Relaxed structures: LiI

Films of LiI with (110) faces were cut to different thicknesses. Each has the bulk's composition, and bare surfaces. The in-plane lattice was held at the bulk's, and all atoms relaxed.

The (110) surface of LiI (Fm-3m), 4.2 Å film, relaxed in PBEsol (VASP):
4
Lattice="4.1736 0 0 0 5.9024 0 0 0 15.0914" pbc="T T F"
I 2.087 0 6.329
Li 2.087 2.951 7.071
Li 0 0 8.02
I 0 2.951 8.762

The (110) surface of LiI (Fm-3m), 6.3 Å film, relaxed in PBEsol (VASP):
6
Lattice="4.1736 0 0 0 5.9024 0 0 0 17.1827" pbc="T T F"
I 2.087 0 6.484
Li 2.087 2.951 6.756
Li 0 0 8.591
I 0 2.951 8.591
Li 2.087 2.951 10.427
I 2.087 0 10.699

The (110) surface of LiI (Fm-3m), 8.4 Å film, relaxed in PBEsol (VASP):
8
Lattice="4.1736 0 0 0 5.9024 0 0 0 19.2741" pbc="T T F"
I 2.087 0 6.36
Li 2.087 2.951 6.896
Li 0 0 8.206
I 0 2.951 8.65
I 2.087 0 10.624
Li 2.087 2.951 11.068
Li 0 0 12.378
I 0 2.951 12.914

The (110) surface of LiI (Fm-3m), 10.5 Å film, relaxed in PBEsol (VASP):
10
Lattice="4.1736 0 0 0 5.9024 0 0 0 21.3654" pbc="T T F"
I 2.087 0 6.441
Li 2.087 2.951 6.824
Li 0 0 8.401
I 0 2.951 8.612
I 2.087 0 10.683
Li 2.087 2.951 10.683
I 0 2.951 12.753
Li 0 0 12.964
Li 2.087 2.951 14.541
I 2.087 0 14.924
